Computed properties of YPtAu4 (F-43m)

This crystal was derived from YPdAu4 (R3m; itself a constructed crystal) by relaxing it anew from a structure of space group F-43m, then replacing Pd by Pt.

Method
The geometry is from r2SCAN (our DFT code, 500 eV cutoff) under symmetry constraints. Values from the hybrid HSE06 (our DFT code) and PBEsol (Quantum ESPRESSO) follow a separate relaxation.

Computing times, on virtual CPUs of a shared AMD EPYC server
Method | k-points | One run
r2SCAN (our DFT code) | 9×9×9 | 37 s on 1 CPU
r2SCAN (GPAW) | 9×9×9 | not given
PBEsol (Quantum ESPRESSO) | 9×9×9 | not given
rSCAN (GPAW) | 9×9×9 | not given
r2SCAN-L (VASP) | 9×9×9 | not given
HSE06 (our DFT code) | 7×7×7 | 39 s on 6 CPUs
One run is the wall time to compute the 6-atom cell from scratch, at fixed geometry with those k-points, plus any analysis of its bands, orbitals and charges, which differs between methods.

A machine-learned potential finds that this structure, once disturbed, distorts and gains at least 115 meV per atom. HSE06 tends to make a metal's bands too wide and its moments too large, so a GGA is often nearer to measurement. The density of states is a broadened average over interpolated bands, and can be 20% or more from the value at the Fermi level itself.

Structure
data_YPtAu4
_symmetry_space_group_name_H-M 'F-43m'
_symmetry_Int_Tables_number 216
_cell_length_a 7.694
_cell_length_b 7.694
_cell_length_c 7.694
_cell_angle_alpha 90
_cell_angle_beta 90
_cell_angle_gamma 90
loop_
_atom_site_label
_atom_site_fract_x
_atom_site_fract_y
_atom_site_fract_z
Y1 0 0 0
Pt1 0.25 0.25 0.25
Au1 0.1246 0.1246 0.6246

Properties
Formation energy (eV/atom): r2SCAN gives −0.457, HSE06 gives −0.466, PBEsol gives −0.419
Volume per atom (Å³): r2SCAN gives 18.97, HSE06 gives 19.00, PBEsol gives 18.45
Bulk modulus (GPa): HSE06 gives 141
Density of states at E_F (states/eV per atom): r2SCAN gives 0.54, HSE06 gives 0.49, PBEsol gives 0.54
Highest phonon at Γ (cm⁻¹): HSE06 gives 239

It has no band gap in r2SCAN. It has none in HSE06 either.

Stability
At 0 K, HSE06 finds no imaginary vibration at the zone centre, though the machine-learned potential SevenNet-l3i5 finds it unstable, with imaginary vibration at the zone centre (down to 45i cm⁻¹).